Relaxed structures: Ga5Al3Te3Se5

In Ga5Al3Te3Se5, one Se atom in 15 (site 5 of 5) was replaced by P or Bi. All runs used one cell of 48 atoms, in which the atoms and the lattice relaxed.

Ga5Al3Te3Se5 (P3m1), relaxed in rVV10:
{"group": "P3m1", "cell": {"a": 3.96, "c": 32.939}, "sites": [["Al", "1a", 0, 0, 0.4605], ["Al", "1b", "1/3", "2/3", 0.2054], ["Al", "1b", "1/3", "2/3", 0.2837], ["Ga", "1a", 0, 0, 0.0406], ["Ga", "1a", 0, 0, 0.5368], ["Ga", "1a", 0, 0, 0.9651], ["Ga", "1c", "2/3", "1/3", 0.7143], ["Ga", "1c", "2/3", "1/3", 0.7891], ["Se", "1a", 0, 0, 0.1724], ["Se", "1a", 0, 0, 0.3171], ["Se", "1b", "1/3", "2/3", 0.0748], ["Se", "1b", "1/3", "2/3", 0.9309], ["Se", "1c", "2/3", "1/3", 0.5716], ["Te", "1a", 0, 0, 0.6728], ["Te", "1a", 0, 0, 0.8307], ["Te", "1c", "2/3", "1/3", 0.4193]]}

Ga5Al3Te3Se5 (P3m1), relaxed in r2SCAN+rVV10:
{"group": "P3m1", "cell": {"a": 3.878, "c": 33.092}, "sites": [["Al", "1a", 0, 0, 0.5383], ["Al", "1b", "1/3", "2/3", 0.7169], ["Al", "1b", "1/3", "2/3", 0.7946], ["Ga", "1a", 0, 0, 0.034], ["Ga", "1a", 0, 0, 0.4632], ["Ga", "1a", 0, 0, 0.9604], ["Ga", "1c", "2/3", "1/3", 0.2119], ["Ga", "1c", "2/3", "1/3", 0.2849], ["Se", "1a", 0, 0, 0.6841], ["Se", "1a", 0, 0, 0.8272], ["Se", "1b", "1/3", "2/3", 0.0672], ["Se", "1b", "1/3", "2/3", 0.927], ["Se", "1c", "2/3", "1/3", 0.4294], ["Te", "1a", 0, 0, 0.1712], ["Te", "1a", 0, 0, 0.3255], ["Te", "1c", "2/3", "1/3", 0.5792]]}

P substituting for Se (site 5 of 5) in Ga5Al3Te3Se5 (P3m1), 1 in 15, relaxed in r2SCAN+D3(BJ):
{"group": "P31m", "cell": {"a": 6.724, "c": 32.584}, "sites": [["Al", "3c", 0, 0.3333, 0.7141], ["Al", "3c", 0, 0.3333, 0.7929], ["Al", "3c", 0, 0.6681, 0.5348], ["Ga", "1a", 0, 0, 0.2153], ["Ga", "1a", 0, 0, 0.2894], ["Ga", "2b", "1/3", "2/3", 0.2156], ["Ga", "2b", "1/3", "2/3", 0.2898], ["Ga", "3c", 0, 0.6667, 0.9609], ["Ga", "3c", 0, 0.6667, 0.0356], ["Ga", "3c", 0, 0.6841, 0.4584], ["P", "1a", 0, 0, 0.4276], ["Se", "2b", "1/3", "2/3", 0.4288], ["Se", "3c", 0, 0.3333, 0.0692], ["Se", "3c", 0, 0.3333, 0.9273], ["Se", "3c", 0, 0.6666, 0.6812], ["Se", "3c", 0, 0.6666, 0.8258], ["Te", "1a", 0, 0, 0.5767], ["Te", "2b", "1/3", "2/3", 0.5758], ["Te", "3c", 0, 0.6663, 0.1745], ["Te", "3c", 0, 0.6679, 0.3306]]}

P substituting for Se (site 5 of 5) in Ga5Al3Te3Se5 (P3m1), 1 in 15, relaxed in rVV10:
{"group": "P31m", "cell": {"a": 6.865, "c": 32.53}, "sites": [["Al", "3c", 0, 0.3333, 0.7933], ["Al", "3c", 0, 0.3333, 0.7139], ["Al", "3c", 0, 0.6676, 0.5367], ["Ga", "1a", 0, 0, 0.2136], ["Ga", "1a", 0, 0, 0.2893], ["Ga", "2b", "1/3", "2/3", 0.214], ["Ga", "2b", "1/3", "2/3", 0.2899], ["Ga", "3c", 0, 0.6667, 0.9597], ["Ga", "3c", 0, 0.6667, 0.0361], ["Ga", "3c", 0, 0.6865, 0.4591], ["P", "1a", 0, 0, 0.4268], ["Se", "2b", "1/3", "2/3", 0.4285], ["Se", "3c", 0, 0.3333, 0.0707], ["Se", "3c", 0, 0.3333, 0.9251], ["Se", "3c", 0, 0.6666, 0.6804], ["Se", "3c", 0, 0.6667, 0.8267], ["Te", "1a", 0, 0, 0.5789], ["Te", "2b", "1/3", "2/3", 0.5782], ["Te", "3c", 0, 0.6662, 0.1719], ["Te", "3c", 0, 0.668, 0.3315]]}

P substituting for Se (site 5 of 5) in Ga5Al3Te3Se5 (P3m1), 1 in 15, relaxed in r2SCAN+rVV10:
{"group": "P31m", "cell": {"a": 6.727, "c": 32.582}, "sites": [["Al", "3c", 0, 0.3333, 0.7141], ["Al", "3c", 0, 0.3333, 0.793], ["Al", "3c", 0, 0.6678, 0.5349], ["Ga", "1a", 0, 0, 0.2152], ["Ga", "1a", 0, 0, 0.2893], ["Ga", "2b", "1/3", "2/3", 0.2155], ["Ga", "2b", "1/3", "2/3", 0.2898], ["Ga", "3c", 0, 0.6667, 0.9609], ["Ga", "3c", 0, 0.6667, 0.0357], ["Ga", "3c", 0, 0.6838, 0.4583], ["P", "1a", 0, 0, 0.4275], ["Se", "2b", "1/3", "2/3", 0.4286], ["Se", "3c", 0, 0.3333, 0.0694], ["Se", "3c", 0, 0.3333, 0.9272], ["Se", "3c", 0, 0.6666, 0.681], ["Se", "3c", 0, 0.6667, 0.8261], ["Te", "1a", 0, 0, 0.5768], ["Te", "2b", "1/3", "2/3", 0.5761], ["Te", "3c", 0, 0.6662, 0.1743], ["Te", "3c", 0, 0.6679, 0.3306]]}

Bi substituting for Se (site 5 of 5) in Ga5Al3Te3Se5 (P3m1), 1 in 15, relaxed in r2SCAN+D3(BJ):
{"group": "P31m", "cell": {"a": 6.768, "c": 32.708}, "sites": [["Al", "3c", 0, 0.3334, 0.794], ["Al", "3c", 0, 0.3334, 0.7156], ["Al", "3c", 0, 0.6592, 0.5376], ["Bi", "1a", 0, 0, 0.4235], ["Ga", "1a", 0, 0, 0.213], ["Ga", "1a", 0, 0, 0.2867], ["Ga", "2b", "1/3", "2/3", 0.2132], ["Ga", "2b", "1/3", "2/3", 0.2872], ["Ga", "3c", 0, 0.6503, 0.4618], ["Ga", "3c", 0, 0.6667, 0.9603], ["Ga", "3c", 0, 0.6667, 0.0348], ["Se", "2b", "1/3", "2/3", 0.4291], ["Se", "3c", 0, 0.3333, 0.068], ["Se", "3c", 0, 0.3333, 0.9272], ["Se", "3c", 0, 0.6667, 0.8265], ["Se", "3c", 0, 0.6668, 0.6832], ["Te", "1a", 0, 0, 0.5757], ["Te", "2b", "1/3", "2/3", 0.5797], ["Te", "3c", 0, 0.6663, 0.1726], ["Te", "3c", 0, 0.6675, 0.3276]]}

Bi substituting for Se (site 5 of 5) in Ga5Al3Te3Se5 (P3m1), 1 in 15, relaxed in rVV10:
{"group": "P31m", "cell": {"a": 6.913, "c": 32.653}, "sites": [["Al", "3c", 0, 0.3334, 0.7945], ["Al", "3c", 0, 0.3334, 0.7155], ["Al", "3c", 0, 0.6603, 0.5398], ["Bi", "1a", 0, 0, 0.4216], ["Ga", "1a", 0, 0, 0.2112], ["Ga", "1a", 0, 0, 0.2866], ["Ga", "2b", "1/3", "2/3", 0.2112], ["Ga", "2b", "1/3", "2/3", 0.2868], ["Ga", "3c", 0, 0.6549, 0.4626], ["Ga", "3c", 0, 0.6666, 0.0353], ["Ga", "3c", 0, 0.6667, 0.9591], ["Se", "2b", "1/3", "2/3", 0.4295], ["Se", "3c", 0, 0.3333, 0.0695], ["Se", "3c", 0, 0.3333, 0.9251], ["Se", "3c", 0, 0.6667, 0.8274], ["Se", "3c", 0, 0.6668, 0.6825], ["Te", "1a", 0, 0, 0.5787], ["Te", "2b", "1/3", "2/3", 0.5821], ["Te", "3c", 0, 0.6667, 0.1697], ["Te", "3c", 0, 0.667, 0.3283]]}

Bi substituting for Se (site 5 of 5) in Ga5Al3Te3Se5 (P3m1), 1 in 15, relaxed in r2SCAN+rVV10:
{"group": "P31m", "cell": {"a": 6.77, "c": 32.696}, "sites": [["Al", "3c", 0, 0.3334, 0.7941], ["Al", "3c", 0, 0.3334, 0.7155], ["Al", "3c", 0, 0.6589, 0.5376], ["Bi", "1a", 0, 0, 0.4233], ["Ga", "1a", 0, 0, 0.213], ["Ga", "1a", 0, 0, 0.2868], ["Ga", "2b", "1/3", "2/3", 0.2132], ["Ga", "2b", "1/3", "2/3", 0.2872], ["Ga", "3c", 0, 0.6499, 0.4616], ["Ga", "3c", 0, 0.6667, 0.9604], ["Ga", "3c", 0, 0.6667, 0.035], ["Se", "2b", "1/3", "2/3", 0.4287], ["Se", "3c", 0, 0.3333, 0.0682], ["Se", "3c", 0, 0.3333, 0.9272], ["Se", "3c", 0, 0.6667, 0.8267], ["Se", "3c", 0, 0.6668, 0.6829], ["Te", "1a", 0, 0, 0.5757], ["Te", "2b", "1/3", "2/3", 0.5799], ["Te", "3c", 0, 0.6664, 0.1725], ["Te", "3c", 0, 0.6675, 0.3277]]}
